Tetragonal MgAgP from first principles

MgAgP was built from MgCuP (P4/nmm) by replacing Cu by Ag.

VASP relaxed the cell in r2SCAN, with PBE PAW potentials (Mg, P, Ag), a 500 eV cutoff, Gaussian smearing of 0.1 eV. That geometry also served for the hybrid HSE06 (VASP). A copy was also relaxed with PBEsol (VASP) and the machine-learned potential PET-MAD-S 1.6.

Computing times, on virtual CPUs of a shared Intel Xeon server
Method | k-points | One run
r2SCAN (VASP) | 9×9×5 | not given
r2SCAN (GPAW) | 9×9×5 | 3.2 min on 2 CPUs
PBEsol (VASP) | 9×9×5 | not given
TPSS (VASP) | 9×9×5 | not given
TM (VASP) | 9×9×5 | not given
revPBE0 (VASP) | 5×5×3 | not given
HSE06 (VASP) | 10×10×6 | not given
PET-MAD-S 1.6 | n/a | under 1 s on 1 CPU
One run is the wall time to compute the 6-atom cell from scratch, at fixed geometry with those k-points, plus any analysis of its bands, orbitals and charges, which differs between methods. HSE06 (VASP) takes its exact exchange from every second k-point along each axis.

The formation energy's elemental references include orthorhombic P.

Band gap (eV): r2SCAN gives 0.00, HSE06 gives 0.19, PBEsol gives 0.00
Formation energy (eV/atom): r2SCAN gives −0.333, PBEsol gives −0.310, PET-MAD-S 1.6 gives −0.354
Volume per atom (Å³): r2SCAN gives 17.61, PBEsol gives 17.26, PET-MAD-S 1.6 gives 17.63
Bulk modulus (GPa): PBEsol gives 88, PET-MAD-S 1.6 gives 84
Shear modulus (GPa): PBEsol gives 36, PET-MAD-S 1.6 gives 35
Debye temperature from elasticity (K): PBEsol gives 340, PET-MAD-S 1.6 gives 336

It has no band gap in r2SCAN. revPBE0 typically makes a semiconductor's gap 0.6 eV too wide. The hybrid revPBE0 in the program VASP disagrees on the band gap, giving 0.87 eV.

At 0 K, r2SCAN finds no imaginary vibration at the zone centre.

{"space_group": "P4/nmm (No. 129, origin choice 1)", "abc_angstrom": [3.957, 3.957, 6.747], "angles": [90, 90, 90], "sites": [["Mg", "2c", 0.5, 0, 0.3437], ["P", "2c", 0, 0.5, 0.2771], ["Ag", "2a", 0, 0, 0]]}